Crystal record: Ba2Ni5Ge4 (C2/m)

The starting structure is Materials Project mp-1095498.

Method
VASP relaxed the atoms and the lattice in PBE, with PBE PAW potentials (Ni_pv, Ge_d, Ba_sv_GW), a 520 eV cutoff, Gaussian smearing of 0.1 eV and 7×7×3 k-points along the computed cell's own vectors. The spins are collinear and spin–orbit coupling is left out, so no moment has an orbital part. An atom's moment is the part within a sphere round it, so the atoms' moments needn't add up to the cell's.

Computing times, on virtual CPUs of a shared server
Method | k-points | Work | Runs | Total CPU time
PBE (VASP) | 7×7×3 | 1 cell of 11 atoms, relaxed | 8 | 53 h
A total includes any relaxation, mostly from another method's geometry, and further runs for band edges, spin states, other properties or references, whose cells and meshes can differ.

The PBE formation energy is against the pure elements, each relaxed by the same method, and has no fitted corrections. In a test on known compounds, such values lay typically 0.05 eV per atom from measured enthalpies, and over 0.18 in one case of ten. It doesn't show whether the crystal is stable against other compounds.

Results
Property | Method and value
Net spin moment of the 11-atom cell | PBE gives 0.00 μB
Formation energy | PBE gives −0.458 eV/atom
Volume | PBE gives 19.37 Å³ per atom

In PBE the state given has no atom with a moment of 0.1 μB or more, and no gap or one of under 0.1 eV. Its spins started with sizes of 1.5 μB on Ni. The crystal was first relaxed from a start with parallel spins, and two other patterns of signs were then tried at that geometry. Both ended with much the same moments as the first. An order that wasn't tried may lie lower. The relaxation kept the symmetry of the atoms and their starting spins. Any distortions of under 0.02 Å were then averaged out.

Structure
The crystal is monoclinic (C2/m). Its 11-atom cell in JSON:
{"lattice_angstrom": [[6.2748, -2.0352, 0.0256], [6.2748, 2.0352, 0.0256], [-4.5401, 0.0, 8.325]], "species": ["Ni", "Ni", "Ni", "Ni", "Ni", "Ge", "Ge", "Ge", "Ge", "Ba", "Ba"], "fractional": [[0.0352, 0.0352, 0.6971], [0.9648, 0.9648, 0.3029], [0.3367, 0.3367, 0.5771], [0.6633, 0.6633, 0.4229], [0.5, 0.5, 0.5], [0.8565, 0.8565, 0.4485], [0.1435, 0.1435, 0.5515], [0.4665, 0.4665, 0.1913], [0.5335, 0.5335, 0.8087], [0.1779, 0.1779, 0.1451], [0.8221, 0.8221, 0.8549]]}

Spin moments in μB, in the same order of atoms:
PBE: 0.00 0.00 0.00 0.00 0.00 0.00 0.00 0.00 0.00 0.00 0.00